Relaxed structures: PbSnTe2

Biaxial strain was applied to PbSnTe2 in the (001) plane. Positive strain is tensile. Indices refer to the conventional cell of the ordered crystal (Pmma). On the hexagonal axes of the simpler crystal in which Sn and Pb aren't told apart, (001) is of the type {10-10}. The atoms and the rest of the lattice relaxed, so that the only stress is the imposed one.

PbSnTe2 (Pmma), relaxed in optB88-vdW (SIESTA):
{"group": "Pmma", "cell": {"a": 7.984, "b": 4.527, "c": 7.82}, "sites": [["Pb", "2a", 0, 0, 0], ["Sn", "2d", 0, 0.5, 0.5], ["Te", "2e", 0.25, 0, 0.3399], ["Te", "2f", 0.25, 0.5, 0.8278]]}

PbSnTe2 (Pmma), -1% biaxial strain in the (001) plane, relaxed in r2SCAN (VASP):
{"group": "Pmma", "cell": {"a": 7.812, "b": 4.437, "c": 7.836}, "sites": [["Pb", "2a", 0, 0, 0], ["Sn", "2d", 0, 0.5, 0.5], ["Te", "2e", 0.25, 0, 0.6613], ["Te", "2f", 0.25, 0.5, 0.1771]]}

PbSnTe2 (Pmma), -1% biaxial strain in the (001) plane, relaxed in PBEsol (Quantum ESPRESSO):
{"group": "Pmma", "cell": {"a": 7.722, "b": 4.364, "c": 7.694}, "sites": [["Pb", "2a", 0, 0, 0], ["Sn", "2d", 0, 0.5, 0.5], ["Te", "2e", 0.25, 0, 0.3393], ["Te", "2f", 0.25, 0.5, 0.8225]]}

PbSnTe2 (Pmma), -1% biaxial strain in the (001) plane, relaxed in optB88-vdW (SIESTA):
{"group": "Pmma", "cell": {"a": 7.903, "b": 4.482, "c": 7.919}, "sites": [["Pb", "2a", 0, 0, 0], ["Sn", "2d", 0, 0.5, 0.5], ["Te", "2e", 0.25, 0, 0.6636], ["Te", "2f", 0.25, 0.5, 0.1752]]}

PbSnTe2 (Pmma), -0.5% biaxial strain in the (001) plane, relaxed in r2SCAN (VASP):
{"group": "Pmma", "cell": {"a": 7.851, "b": 4.459, "c": 7.79}, "sites": [["Pb", "2a", 0, 0, 0], ["Sn", "2d", 0, 0.5, 0.5], ["Te", "2e", 0.25, 0, 0.3401], ["Te", "2f", 0.25, 0.5, 0.8245]]}

PbSnTe2 (Pmma), -0.5% biaxial strain in the (001) plane, relaxed in PBEsol (Quantum ESPRESSO):
{"group": "Pmma", "cell": {"a": 7.761, "b": 4.386, "c": 7.643}, "sites": [["Pb", "2a", 0, 0, 0], ["Sn", "2d", 0, 0.5, 0.5], ["Te", "2e", 0.25, 0, 0.3411], ["Te", "2f", 0.25, 0.5, 0.8243]]}

PbSnTe2 (Pmma), -0.5% biaxial strain in the (001) plane, relaxed in optB88-vdW (SIESTA):
{"group": "Pmma", "cell": {"a": 7.943, "b": 4.505, "c": 7.867}, "sites": [["Pb", "2a", 0, 0, 0], ["Sn", "2d", 0, 0.5, 0.5], ["Te", "2e", 0.25, 0, 0.3376], ["Te", "2f", 0.25, 0.5, 0.8267]]}

PbSnTe2 (Pmma), +0.5% biaxial strain in the (001) plane, relaxed in r2SCAN (VASP):
{"group": "Pmma", "cell": {"a": 7.93, "b": 4.504, "c": 7.7}, "sites": [["Pb", "2a", 0, 0, 0], ["Sn", "2d", 0, 0.5, 0.5], ["Te", "2e", 0.25, 0, 0.343], ["Te", "2f", 0.25, 0.5, 0.8275]]}

PbSnTe2 (Pmma), +0.5% biaxial strain in the (001) plane, relaxed in PBEsol (Quantum ESPRESSO):
{"group": "Pmma", "cell": {"a": 7.839, "b": 4.43, "c": 7.541}, "sites": [["Pb", "2a", 0, 0, 0], ["Sn", "2d", 0, 0.5, 0.5], ["Te", "2e", 0.25, 0, 0.3447], ["Te", "2f", 0.25, 0.5, 0.828]]}

PbSnTe2 (Pmma), +0.5% biaxial strain in the (001) plane, relaxed in optB88-vdW (SIESTA):
{"group": "Pmma", "cell": {"a": 8.023, "b": 4.55, "c": 7.774}, "sites": [["Pb", "2a", 0, 0, 0], ["Sn", "2d", 0, 0.5, 0.5], ["Te", "2e", 0.25, 0, 0.3416], ["Te", "2f", 0.25, 0.5, 0.8293]]}

PbSnTe2 (Pmma), +1% biaxial strain in the (001) plane, relaxed in r2SCAN (VASP):
{"group": "Pmma", "cell": {"a": 7.97, "b": 4.527, "c": 7.658}, "sites": [["Pb", "2a", 0, 0, 0], ["Sn", "2d", 0, 0.5, 0.5], ["Te", "2e", 0.25, 0, 0.3444], ["Te", "2f", 0.25, 0.5, 0.8291]]}

PbSnTe2 (Pmma), +1% biaxial strain in the (001) plane, relaxed in PBEsol (Quantum ESPRESSO):
{"group": "Pmma", "cell": {"a": 7.878, "b": 4.452, "c": 7.493}, "sites": [["Pb", "2a", 0, 0, 0], ["Sn", "2d", 0, 0.5, 0.5], ["Te", "2e", 0.25, 0, 0.3464], ["Te", "2f", 0.25, 0.5, 0.8298]]}

PbSnTe2 (Pmma), +1% biaxial strain in the (001) plane, relaxed in optB88-vdW (SIESTA):
{"group": "Pmma", "cell": {"a": 8.063, "b": 4.573, "c": 7.73}, "sites": [["Pb", "2a", 0, 0, 0], ["Sn", "2d", 0, 0.5, 0.5], ["Te", "2e", 0.25, 0, 0.3428], ["Te", "2f", 0.25, 0.5, 0.8309]]}

PbSnTe2 (Pmma), +1% biaxial strain in the (001) plane, other dimensions held, relaxed in r2SCAN (VASP):
{"group": "Pmma", "cell": {"a": 7.97, "b": 4.527, "c": 7.745}, "sites": [["Pb", "2a", 0, 0, 0], ["Sn", "2d", 0, 0.5, 0.5], ["Te", "2e", 0.25, 0, 0.3427], ["Te", "2f", 0.25, 0.5, 0.8275]]}

PbSnTe2 (Pmma), +1% biaxial strain in the (001) plane, other dimensions held, relaxed in PBEsol (Quantum ESPRESSO):
{"group": "Pmma", "cell": {"a": 7.878, "b": 4.452, "c": 7.591}, "sites": [["Pb", "2a", 0, 0, 0], ["Sn", "2d", 0, 0.5, 0.5], ["Te", "2e", 0.25, 0, 0.3441], ["Te", "2f", 0.25, 0.5, 0.8278]]}

PbSnTe2 (Pmma), +1% biaxial strain in the (001) plane, other dimensions held, relaxed in optB88-vdW (SIESTA):
{"group": "Pmma", "cell": {"a": 8.063, "b": 4.573, "c": 7.82}, "sites": [["Pb", "2a", 0, 0, 0], ["Sn", "2d", 0, 0.5, 0.5], ["Te", "2e", 0.25, 0, 0.3407], ["Te", "2f", 0.25, 0.5, 0.8295]]}
